Relaxed structures: Pt2CuAl

In Pt2CuAl, every Pt atom was replaced by Ru, Ir or Au. Each began in the structure of Pt2CuAl, and the atoms and the lattice relaxed within its symmetry.

Pt2CuAl (P4/mmm), relaxed in AM05 (VASP):
{"group": "P4/mmm", "cell": {"a": 3.938, "c": 3.494}, "sites": [["Al", "1c", 0.5, 0.5, 0], ["Cu", "1a", 0, 0, 0], ["Pt", "2e", 0, 0.5, 0.5]]}

Pt2CuAl (P4/mmm), relaxed in MS-PBEl (VASP):
{"group": "P4/mmm", "cell": {"a": 3.933, "c": 3.512}, "sites": [["Al", "1c", 0.5, 0.5, 0], ["Cu", "1a", 0, 0, 0], ["Pt", "2e", 0, 0.5, 0.5]]}

Ru2CuAl (P4/mmm), relaxed in AM05 (VASP):
{"group": "P4/mmm", "cell": {"a": 4.133, "c": 2.978}, "sites": [["Al", "1c", 0.5, 0.5, 0], ["Cu", "1a", 0, 0, 0], ["Ru", "2e", 0, 0.5, 0.5]]}

Ru2CuAl (P4/mmm), relaxed in MS-PBEl (VASP):
{"group": "P4/mmm", "cell": {"a": 4.155, "c": 2.985}, "sites": [["Al", "1c", 0.5, 0.5, 0], ["Cu", "1a", 0, 0, 0], ["Ru", "2e", 0, 0.5, 0.5]]}

Ir2CuAl (P4/mmm), relaxed in r2SCAN (our DFT code):
{"group": "P4/mmm", "cell": {"a": 4.203, "c": 2.969}, "sites": [["Al", "1c", 0.5, 0.5, 0], ["Cu", "1a", 0, 0, 0], ["Ir", "2e", 0, 0.5, 0.5]]}

Ir2CuAl (P4/mmm), relaxed in AM05 (VASP):
{"group": "P4/mmm", "cell": {"a": 4.187, "c": 2.959}, "sites": [["Al", "1c", 0.5, 0.5, 0], ["Cu", "1a", 0, 0, 0], ["Ir", "2e", 0, 0.5, 0.5]]}

Ir2CuAl (P4/mmm), relaxed in MS-PBEl (VASP):
{"group": "P4/mmm", "cell": {"a": 4.187, "c": 2.966}, "sites": [["Al", "1c", 0.5, 0.5, 0], ["Cu", "1a", 0, 0, 0], ["Ir", "2e", 0, 0.5, 0.5]]}

Ir2CuAl (P4/mmm), relaxed in LAK (VASP):
{"group": "P4/mmm", "cell": {"a": 4.244, "c": 2.989}, "sites": [["Al", "1c", 0.5, 0.5, 0], ["Cu", "1a", 0, 0, 0], ["Ir", "2e", 0, 0.5, 0.5]]}

Au2CuAl (P4/mmm), unstable to distortion according to a learned potential, relaxed in AM05 (VASP):
{"group": "P4/mmm", "cell": {"a": 4.284, "c": 3.245}, "sites": [["Al", "1c", 0.5, 0.5, 0], ["Au", "2e", 0, 0.5, 0.5], ["Cu", "1a", 0, 0, 0]]}

Au2CuAl (P4/mmm), unstable to distortion according to a learned potential, relaxed in MS-PBEl (VASP):
{"group": "P4/mmm", "cell": {"a": 4.286, "c": 3.257}, "sites": [["Al", "1c", 0.5, 0.5, 0], ["Au", "2e", 0, 0.5, 0.5], ["Cu", "1a", 0, 0, 0]]}

Au2CuAl (P4/mmm), unstable to distortion according to a learned potential, relaxed in LAK (VASP):
{"group": "P4/mmm", "cell": {"a": 4.454, "c": 3.226}, "sites": [["Al", "1c", 0.5, 0.5, 0], ["Au", "2e", 0, 0.5, 0.5], ["Cu", "1a", 0, 0, 0]]}

Au2CuAl (P4/mmm), held on the lattice of Pt2CuAl, relaxed in r2SCAN (our DFT code):
{"group": "P4/mmm", "cell": {"a": 3.969, "c": 3.491}, "sites": [["Al", "1c", 0.5, 0.5, 0], ["Au", "2e", 0, 0.5, 0.5], ["Cu", "1a", 0, 0, 0]]}

Au2CuAl (P4/mmm), held on the lattice of Pt2CuAl, relaxed in PBEsol (our DFT code):
{"group": "P4/mmm", "cell": {"a": 3.944, "c": 3.499}, "sites": [["Al", "1c", 0.5, 0.5, 0], ["Au", "2e", 0, 0.5, 0.5], ["Cu", "1a", 0, 0, 0]]}

Au2CuAl (P4/mmm), held on the lattice of Pt2CuAl, relaxed in AM05 (VASP):
{"group": "P4/mmm", "cell": {"a": 3.938, "c": 3.494}, "sites": [["Al", "1c", 0.5, 0.5, 0], ["Au", "2e", 0, 0.5, 0.5], ["Cu", "1a", 0, 0, 0]]}

Au2CuAl (P4/mmm), held on the lattice of Pt2CuAl, relaxed in MS-PBEl (VASP):
{"group": "P4/mmm", "cell": {"a": 3.933, "c": 3.513}, "sites": [["Al", "1c", 0.5, 0.5, 0], ["Au", "2e", 0, 0.5, 0.5], ["Cu", "1a", 0, 0, 0]]}

Au2CuAl (P4/mmm), held on the lattice of Pt2CuAl, relaxed in LAK (VASP):
{"group": "P4/mmm", "cell": {"a": 4.023, "c": 3.506}, "sites": [["Al", "1c", 0.5, 0.5, 0], ["Au", "2e", 0, 0.5, 0.5], ["Cu", "1a", 0, 0, 0]]}
